Crystal record: Cs2AuLuI6 (P4/mmm)

Cs2AuLuI6 was modelled from Cs2AuInI6 (P4/mmm; itself made from CsPbI3 by substitution) by replacing In by Al, then replacing Al by Lu.

Method
Structure relaxed by r2SCAN in the program VASP. Relaxed separately: PBE (VASP) and the machine-learned potential PET-OMat-S.

Computing times, on virtual CPUs of a shared server
Method | k-points | One run
r2SCAN (VASP) | 5×5×3 | 5.1 min on 2 CPUs
PBE (VASP) | 5×5×3 | 4.4 min on 1 CPU
PET-OMat-S | n/a | under 1 s on 1 CPU
One run is the wall time to compute the 10-atom cell from scratch, at fixed geometry with those k-points, plus any analysis of its bands, orbitals and charges, which differs between methods.

A machine-learned potential finds that this structure, once disturbed, distorts and gains at least 57 meV per atom. The density of states is a broadened average over interpolated bands, and can be 20% or more from the value at the Fermi level itself. The orbitals' densities at the program's own Fermi level add up to more than the r2SCAN density of states. Two such values in three are over 10% too low, and some by half. The formation energy's elemental references include the I2 molecule. A review of the runs doubts the density of states from r2SCAN (VASP) and PBE (VASP), as the k-mesh, or the interpolation on it, may be too coarse.

Properties
Method | Formation energy (eV/atom) | Volume per atom (Å³) | Bulk modulus (GPa) | Density of states at E_F (states/eV per atom)
r2SCAN | −1.427 | 44.83 | n/a | 0.06
PBE | −1.231 | 46.97 | n/a | 0.07
PET-OMat-S | −1.251 | 46.89 | 11 | n/a

It has no band gap in r2SCAN, and the states at the Fermi level are mainly I p, Au d and Au s.

Stability
At 0 K, PET-OMat-S finds a vibration that is very soft or unstable.

Structure
The crystal is tetragonal (P4/mmm). Its primitive cell in fractional coordinates:
a, b, c = 5.88, 5.88, 12.966 Å; α, β, γ = 90°, 90°, 90°
Lu 0 0 0
I 0 0.5 0
I 0.5 0 0
I 0 0 0.2262
I 0 0.5 0.5
I 0.5 0 0.5
I 0 0 0.7738
Cs 0.5 0.5 0.2958
Cs 0.5 0.5 0.7042
Au 0 0 0.5